Relaxed structures: CoPtNi5

In CoPtNi5, every Ni atom was replaced by Fe, Cu or Pd. Each began in the structure of CoPtNi5, and the atoms and the lattice relaxed within its symmetry.

CoPtNi5 (R3m), spin-polarized, relaxed in r2SCAN:
{"group": "R3m", "cell": {"a": 2.555, "c": 42.912}, "sites": [["Co", "3a", 0, 0, 0.7151], ["Ni", "3a", 0, 0, 0.0023], ["Ni", "3a", 0, 0, 0.1408], ["Ni", "3a", 0, 0, 0.2896], ["Ni", "3a", 0, 0, 0.4279], ["Ni", "3a", 0, 0, 0.8529], ["Pt", "3a", 0, 0, 0.5713]]}

CoPtFe5 (R3m), spin-polarized, unstable to distortion according to a learned potential, relaxed in PBEsol:
{"group": "R3m", "cell": {"a": 2.624, "c": 42.369}, "sites": [["Co", "3a", 0, 0, 0.7153], ["Fe", "3a", 0, 0, 0.0036], ["Fe", "3a", 0, 0, 0.1398], ["Fe", "3a", 0, 0, 0.2897], ["Fe", "3a", 0, 0, 0.4273], ["Fe", "3a", 0, 0, 0.8531], ["Pt", "3a", 0, 0, 0.5714]]}

CoPtCu5 (R3m), spin-polarized, relaxed in PBEsol:
{"group": "R3m", "cell": {"a": 2.581, "c": 43.505}, "sites": [["Co", "3a", 0, 0, 0.7148], ["Cu", "3a", 0, 0, 0.0022], ["Cu", "3a", 0, 0, 0.1409], ["Cu", "3a", 0, 0, 0.2892], ["Cu", "3a", 0, 0, 0.4276], ["Cu", "3a", 0, 0, 0.8538], ["Pt", "3a", 0, 0, 0.5715]]}

CoPtCu5 (R3m), held on the lattice of CoPtNi5, spin-polarized, relaxed in r2SCAN:
{"group": "R3m", "cell": {"a": 2.555, "c": 42.911}, "sites": [["Co", "3a", 0, 0, 0.2851], ["Cu", "3a", 0, 0, 0.1464], ["Cu", "3a", 0, 0, 0.5718], ["Cu", "3a", 0, 0, 0.7109], ["Cu", "3a", 0, 0, 0.8589], ["Cu", "3a", 0, 0, 0.9982], ["Pt", "3a", 0, 0, 0.4287]]}

CoPtCu5 (R3m), held on the lattice of CoPtNi5, spin-polarized, relaxed in PBEsol:
{"group": "R3m", "cell": {"a": 2.54, "c": 42.515}, "sites": [["Co", "3a", 0, 0, 0.7149], ["Cu", "3a", 0, 0, 0.0023], ["Cu", "3a", 0, 0, 0.1407], ["Cu", "3a", 0, 0, 0.2895], ["Cu", "3a", 0, 0, 0.4276], ["Cu", "3a", 0, 0, 0.8535], ["Pt", "3a", 0, 0, 0.5715]]}
